Hexagonal Nd3NiGaS7 from first principles

The starting structure is Materials Project mp-1191831.

VASP relaxed the atoms and the lattice in PBE, with PBE PAW potentials (S, Ni_pv, Ga_d, Nd_3), a 520 eV cutoff, Gaussian smearing of 0.05 eV and 3×3×4 k-points along the computed cell's own vectors. The spins are collinear and spin–orbit coupling is left out, so no moment has an orbital part. An atom's moment is the part within a sphere round it, so the atoms' moments needn't add up to the cell's. In a test, such moments on V to Ni lay typically 0.2 to 0.4 μB from measured ordered moments. In a test, a search of spin orders like the one below ended with antiparallel spins for three in four known antiferromagnets, and with parallel ones for seven in eight ferromagnets.

Computing times, on virtual CPUs of a shared server
Method | k-points | Work | Runs | Total CPU time
PBE (VASP) | 3×3×4 | 1 cell of 24 atoms, relaxed | 5 | 2.6 h
A total includes any relaxation, mostly from another method's geometry, and further runs for band edges, spin states, other properties or references, whose cells and meshes can differ.

The 4f electrons of Nd are frozen in the core, as in Nd³⁺, so no computed moment includes theirs. By Hund's rules the free ion has 3.27 μB, from spin and orbit together, and a crystal's field can lower that. The PBE formation energy is against the pure elements, each relaxed by the same method. It includes the fitted corrections of Wang et al. (2021) that the Materials Project uses: −0.503 eV for each S. In a test on known compounds, such values lay typically 0.05 eV per atom from measured enthalpies, and over 0.18 in one case of ten. It doesn't show whether the crystal is stable against other compounds.

The crystal is hexagonal (P63). Its 24-atom cell in POSCAR format:
Nd3NiGaS7
1.0
9.8636 0 0
-4.9318 8.5421 0
0 0 6.2412
S Ni Ga Nd
14 2 2 6
Direct
0.4779 0.9107 0.4514
0.4328 0.5221 0.4514
0.0893 0.5672 0.4514
0.5221 0.0893 0.9514
0.5672 0.4779 0.9514
0.9107 0.4328 0.9514
0.6667 0.3333 0.4621
0.3333 0.6667 0.9621
0.9039 0.7749 0.2638
0.871 0.0961 0.2638
0.2251 0.129 0.2638
0.0961 0.2251 0.7638
0.129 0.9039 0.7638
0.7749 0.871 0.7638
0 0 0.5053
0 0 0.0053
0.6667 0.3333 0.0996
0.3333 0.6667 0.5996
0.6251 0.7815 0.1767
0.1565 0.3749 0.1767
0.2185 0.8435 0.1767
0.3749 0.2185 0.6767
0.8435 0.6251 0.6767
0.7815 0.1565 0.6767

Spin moments in μB, without the 4f electrons of Nd, in the same order of atoms:
PBE: −0.01 −0.01 −0.01 0.01 0.01 0.01 0.00 0.00 0.02 0.02 0.02 −0.02 −0.02 −0.02 1.15 −1.15 0.00 0.00 0.01 0.01 0.01 −0.01 −0.01 −0.01

Net spin moment of the 24-atom cell, without the 4f electrons of Nd: PBE gives 0.00 μB
Formation energy: PBE gives −1.769 eV/atom
Volume: PBE gives 21.91 Å³ per atom

In PBE the state given has antiparallel spins that cancel, and a gap at the computed k-points. Its spins started with sizes of 3 μB on Ni. The crystal was first relaxed from a start with parallel spins, and one other pattern of signs was then tried at that geometry. That lay 38 meV per atom of Ni below the first state, so it was relaxed in its turn and is the one given. The first had parallel spins, with a net moment of 4.00 μB for this cell. An order that wasn't tried may lie lower. The relaxation kept the symmetry of the atoms and their starting spins. Any distortions of under 0.02 Å were then averaged out.

The measured lattice constant a is 9.8086 Å (Rudyk, 2014), while PBE gives 9.864 Å. The measured lattice constant c is 6.0844 Å (Rudyk, 2014), while PBE gives 6.241 Å.